Relaxed structures: CeCoSb2

Films of CeCoSb2 were cut with (100) or (101) faces. Each has the bulk's composition, and bare surfaces. The in-plane lattice was held at the bulk's, and all atoms relaxed.

The (100) surface of CeCoSb2 (P4/nmm), 8.6 Å film, spin-polarized, relaxed in PBEsol (VASP) (doubtful):
16
Lattice="4.3146 0 0 0 9.3616 0 0 0 19.4715" pbc="T T F"
Sb 0 1.238 6.092
Sb 2.157 4.893 6.557
Ce 0 7.456 6.713
Co 2.157 0.321 7.019
Ce 2.157 2.176 8.318
Co 0 9.175 8.301
Sb 0 4.825 8.552
Sb 2.157 8.018 8.972
Sb 0 1.344 10.5
Sb 2.157 4.537 10.919
Co 2.157 0.186 11.17
Ce 0 7.186 11.153
Co 0 9.041 12.452
Ce 2.157 1.906 12.759
Sb 0 4.469 12.914
Sb 2.157 8.124 13.38

The (101) surface of CeCoSb2 (P4/nmm), 7.8 Å film, spin-polarized, relaxed in PBEsol (VASP) (doubtful):
16
Lattice="10.3081 0 0 0 4.3146 0 0 0 20.0104" pbc="T T F"
Sb 8.619 0 6.343
Sb 4.012 0 7.028
Co 8.903 2.157 7.563
Ce 6.698 2.157 7.803
Ce 0.943 0 8.127
Sb 3.428 2.157 8.888
Co 8.63 0 9.03
Sb 9.788 2.157 9.893
Sb 6.326 0 10.117
Co 7.483 2.157 10.981
Sb 2.377 0 11.123
Ce 4.862 2.157 11.884
Ce 9.415 0 12.207
Co 7.21 0 12.448
Sb 1.793 2.157 12.983
Sb 7.494 2.157 13.668
